Relaxed structures: HfTiMo2O10

A uniaxial stress strained HfTiMo2O10 along [001]. Positive strain is tensile. Indices refer to the conventional cell of the ordered crystal (P-1). The atoms and the rest of the lattice relaxed, so that the only stress is the imposed one.

HfTiMo2O10 (P-1), relaxed in r2SCAN+rVV10:
{"group": "P-1", "cell": {"a": 5.463, "b": 5.636, "c": 7.519, "alpha": 68.46, "beta": 69.95, "gamma": 86.74}, "sites": [["Hf", "1b", 0, 0, 0.5], ["Mo", "2i", 0.4166, 0.6138, 0.2411], ["O", "2i", 0.0598, 0.965, 0.7562], ["O", "2i", 0.2421, 0.3271, 0.8529], ["O", "2i", 0.2716, 0.7286, 0.4413], ["O", "2i", 0.3017, 0.7873, 0.042], ["O", "2i", 0.3108, 0.2869, 0.3315], ["Ti", "1a", 0, 0, 0]]}

HfTiMo2O10 (P-1), +0.8% uniaxial strain along [001], relaxed in r2SCAN:
{"group": "P-1", "cell": {"a": 5.599, "b": 5.764, "c": 7.591, "alpha": 110.5, "beta": 109.29, "gamma": 90.01}, "sites": [["Hf", "1b", 0, 0, 0.5], ["Mo", "2i", 0.3953, 0.6297, 0.7577], ["O", "2i", 0.0486, 0.964, 0.2407], ["O", "2i", 0.2641, 0.7498, 0.5656], ["O", "2i", 0.2704, 0.3053, 0.1469], ["O", "2i", 0.2772, 0.7816, 0.9508], ["O", "2i", 0.2943, 0.3045, 0.6591], ["Ti", "1a", 0, 0, 0]]}

HfTiMo2O10 (P-1), +0.8% uniaxial strain along [001], relaxed in PBEsol:
{"group": "P-1", "cell": {"a": 5.667, "b": 5.837, "c": 7.585, "alpha": 109.4, "beta": 108.13, "gamma": 92.8}, "sites": [["Hf", "1b", 0, 0, 0.5], ["Mo", "2i", 0.3816, 0.6422, 0.7557], ["O", "2i", 0.0439, 0.9622, 0.2389], ["O", "2i", 0.2543, 0.7765, 0.9424], ["O", "2i", 0.2678, 0.7744, 0.5728], ["O", "2i", 0.2775, 0.3192, 0.6471], ["O", "2i", 0.2876, 0.2892, 0.1418], ["Ti", "1a", 0, 0, 0]]}

HfTiMo2O10 (P-1), +0.8% uniaxial strain along [001], relaxed in r2SCAN+rVV10:
{"group": "P-1", "cell": {"a": 5.459, "b": 5.637, "c": 7.579, "alpha": 68.27, "beta": 69.88, "gamma": 86.6}, "sites": [["Hf", "1b", 0, 0, 0.5], ["Mo", "2i", 0.4163, 0.6146, 0.2413], ["O", "2i", 0.0562, 0.9652, 0.7572], ["O", "2i", 0.242, 0.3273, 0.8519], ["O", "2i", 0.2722, 0.7297, 0.4399], ["O", "2i", 0.3023, 0.7869, 0.0422], ["O", "2i", 0.3108, 0.2871, 0.3331], ["Ti", "1a", 0, 0, 0]]}

HfTiMo2O10 (P-1), +0.8% uniaxial strain along [001], relaxed in HSE06:
{"group": "P-1", "cell": {"a": 5.715, "b": 5.88, "c": 7.559, "alpha": 108.36, "beta": 107.25, "gamma": 94.85}, "sites": [["Hf", "1b", 0, 0, 0.5], ["Mo", "2i", 0.3706, 0.6488, 0.7552], ["O", "2i", 0.0423, 0.963, 0.2378], ["O", "2i", 0.235, 0.7659, 0.9345], ["O", "2i", 0.269, 0.3299, 0.6408], ["O", "2i", 0.2701, 0.7869, 0.578], ["O", "2i", 0.3048, 0.2767, 0.1354], ["Ti", "1a", 0, 0, 0]]}

HfTiMo2O10 (P-1), +1.6% uniaxial strain along [001], relaxed in r2SCAN:
{"group": "P-1", "cell": {"a": 5.593, "b": 5.761, "c": 7.651, "alpha": 69.31, "beta": 70.62, "gamma": 89.81}, "sites": [["Hf", "1b", 0, 0, 0.5], ["Mo", "2i", 0.3955, 0.6299, 0.2425], ["O", "2i", 0.0465, 0.9647, 0.7598], ["O", "2i", 0.2648, 0.7501, 0.4332], ["O", "2i", 0.2698, 0.3057, 0.8526], ["O", "2i", 0.278, 0.7814, 0.0498], ["O", "2i", 0.2943, 0.3043, 0.3417], ["Ti", "1a", 0, 0, 0]]}

HfTiMo2O10 (P-1), +1.6% uniaxial strain along [001], relaxed in PBEsol:
{"group": "P-1", "cell": {"a": 5.659, "b": 5.83, "c": 7.646, "alpha": 109.71, "beta": 108.38, "gamma": 92.36}, "sites": [["Hf", "1b", 0, 0, 0.5], ["Mo", "2i", 0.3825, 0.6411, 0.7558], ["O", "2i", 0.0425, 0.9634, 0.2388], ["O", "2i", 0.2564, 0.7767, 0.9423], ["O", "2i", 0.2666, 0.7715, 0.573], ["O", "2i", 0.2793, 0.3174, 0.6483], ["O", "2i", 0.2861, 0.2902, 0.1428], ["Ti", "1a", 0, 0, 0]]}

HfTiMo2O10 (P-1), +1.6% uniaxial strain along [001], relaxed in r2SCAN+rVV10:
{"group": "P-1", "cell": {"a": 5.453, "b": 5.631, "c": 7.609, "alpha": 111.39, "beta": 107.42, "gamma": 93.7}, "sites": [["Hf", "1g", 0, 0.5, 0.5], ["Mo", "2i", 0.4164, 0.1444, 0.758], ["O", "2i", 0.0531, 0.2769, 0.2418], ["O", "2i", 0.2417, 0.8219, 0.1493], ["O", "2i", 0.2717, 0.8322, 0.5605], ["O", "2i", 0.3026, 0.1717, 0.9567], ["O", "2i", 0.3124, 0.3803, 0.6654], ["Ti", "1a", 0, 0, 0]]}

HfTiMo2O10 (P-1), +1.6% uniaxial strain along [001], relaxed in HSE06:
{"group": "P-1", "cell": {"a": 5.704, "b": 5.871, "c": 7.619, "alpha": 108.82, "beta": 107.66, "gamma": 94.13}, "sites": [["Hf", "1b", 0, 0, 0.5], ["Mo", "2i", 0.3729, 0.647, 0.7555], ["O", "2i", 0.0411, 0.9644, 0.2377], ["O", "2i", 0.2408, 0.7681, 0.9361], ["O", "2i", 0.2683, 0.7818, 0.5774], ["O", "2i", 0.2717, 0.3272, 0.6435], ["O", "2i", 0.3014, 0.2796, 0.1377], ["Ti", "1a", 0, 0, 0]]}

HfTiMo2O10 (P-1), +2.4% uniaxial strain along [001], relaxed in r2SCAN:
{"group": "P-1", "cell": {"a": 5.587, "b": 5.757, "c": 7.711, "alpha": 69.12, "beta": 70.5, "gamma": 89.57}, "sites": [["Hf", "1b", 0, 0, 0.5], ["Mo", "2i", 0.3958, 0.63, 0.2425], ["O", "2i", 0.0449, 0.9653, 0.7602], ["O", "2i", 0.2654, 0.7502, 0.4321], ["O", "2i", 0.269, 0.3063, 0.8522], ["O", "2i", 0.2789, 0.7812, 0.0503], ["O", "2i", 0.2944, 0.304, 0.3422], ["Ti", "1a", 0, 0, 0]]}

HfTiMo2O10 (P-1), +2.4% uniaxial strain along [001], relaxed in PBEsol:
{"group": "P-1", "cell": {"a": 5.653, "b": 5.826, "c": 7.706, "alpha": 109.97, "beta": 108.59, "gamma": 92.02}, "sites": [["Hf", "1b", 0, 0, 0.5], ["Mo", "2i", 0.3831, 0.6405, 0.7559], ["O", "2i", 0.0412, 0.9644, 0.2386], ["O", "2i", 0.2581, 0.7769, 0.9421], ["O", "2i", 0.2661, 0.7699, 0.5736], ["O", "2i", 0.2803, 0.3163, 0.6489], ["O", "2i", 0.285, 0.291, 0.1435], ["Ti", "1a", 0, 0, 0]]}

HfTiMo2O10 (P-1), +2.4% uniaxial strain along [001], relaxed in r2SCAN+rVV10:
{"group": "P-1", "cell": {"a": 5.447, "b": 5.626, "c": 7.631, "alpha": 110.89, "beta": 107.44, "gamma": 93.98}, "sites": [["Hf", "1g", 0, 0.5, 0.5], ["Mo", "2i", 0.4166, 0.1446, 0.7577], ["O", "2i", 0.0508, 0.276, 0.2411], ["O", "2i", 0.2411, 0.8223, 0.15], ["O", "2i", 0.2718, 0.8337, 0.5612], ["O", "2i", 0.3031, 0.1723, 0.9561], ["O", "2i", 0.3135, 0.3805, 0.6644], ["Ti", "1a", 0, 0, 0]]}

HfTiMo2O10 (P-1), +2.4% uniaxial strain along [001], relaxed in HSE06:
{"group": "P-1", "cell": {"a": 5.696, "b": 5.863, "c": 7.679, "alpha": 109.18, "beta": 107.98, "gamma": 93.59}, "sites": [["Hf", "1b", 0, 0, 0.5], ["Mo", "2i", 0.3742, 0.6457, 0.7557], ["O", "2i", 0.04, 0.9653, 0.2375], ["O", "2i", 0.2443, 0.7691, 0.9366], ["O", "2i", 0.2669, 0.7783, 0.5772], ["O", "2i", 0.2737, 0.3252, 0.6451], ["O", "2i", 0.2993, 0.2812, 0.1393], ["Ti", "1a", 0, 0, 0]]}

HfTiMo2O10 (P-1), +2.4% uniaxial strain along [001], other dimensions held, relaxed in r2SCAN:
{"group": "P-1", "cell": {"a": 5.618, "b": 5.785, "c": 7.712, "alpha": 69.33, "beta": 70.37, "gamma": 89.98}, "sites": [["Hf", "1b", 0, 0, 0.5], ["Mo", "2i", 0.3926, 0.6321, 0.2419], ["O", "2i", 0.0452, 0.9664, 0.7597], ["O", "2i", 0.264, 0.7533, 0.4307], ["O", "2i", 0.2733, 0.3026, 0.8539], ["O", "2i", 0.275, 0.7806, 0.0512], ["O", "2i", 0.2912, 0.3071, 0.3422], ["Ti", "1a", 0, 0, 0]]}

HfTiMo2O10 (P-1), +2.4% uniaxial strain along [001], other dimensions held, relaxed in PBEsol:
{"group": "P-1", "cell": {"a": 5.691, "b": 5.864, "c": 7.706, "alpha": 109.36, "beta": 108.14, "gamma": 93.25}, "sites": [["Hf", "1b", 0, 0, 0.5], ["Mo", "2i", 0.3774, 0.6461, 0.7559], ["O", "2i", 0.0407, 0.9652, 0.2387], ["O", "2i", 0.2487, 0.775, 0.939], ["O", "2i", 0.2689, 0.7814, 0.5778], ["O", "2i", 0.2719, 0.3237, 0.6447], ["O", "2i", 0.2927, 0.2847, 0.14], ["Ti", "1a", 0, 0, 0]]}

HfTiMo2O10 (P-1), +2.4% uniaxial strain along [001], other dimensions held, relaxed in r2SCAN+rVV10:
{"group": "P-1", "cell": {"a": 5.475, "b": 5.651, "c": 7.658, "alpha": 111.2, "beta": 107.76, "gamma": 93.6}, "sites": [["Hf", "1g", 0, 0.5, 0.5], ["Mo", "2i", 0.4134, 0.143, 0.7581], ["O", "2i", 0.0505, 0.2757, 0.2413], ["O", "2i", 0.2455, 0.8252, 0.1495], ["O", "2i", 0.2695, 0.8322, 0.562], ["O", "2i", 0.2998, 0.1719, 0.9553], ["O", "2i", 0.3109, 0.3778, 0.6644], ["Ti", "1a", 0, 0, 0]]}

HfTiMo2O10 (P-1), +2.4% uniaxial strain along [001], other dimensions held, relaxed in HSE06:
{"group": "P-1", "cell": {"a": 5.741, "b": 5.905, "c": 7.681, "alpha": 108.22, "beta": 107.13, "gamma": 95.49}, "sites": [["Hf", "1b", 0, 0, 0.5], ["Mo", "2i", 0.3649, 0.6519, 0.7548], ["O", "2i", 0.0388, 0.965, 0.2371], ["O", "2i", 0.226, 0.7615, 0.9295], ["O", "2i", 0.2648, 0.3334, 0.6385], ["O", "2i", 0.2692, 0.7922, 0.582], ["O", "2i", 0.3119, 0.27, 0.1334], ["Ti", "1a", 0, 0, 0]]}
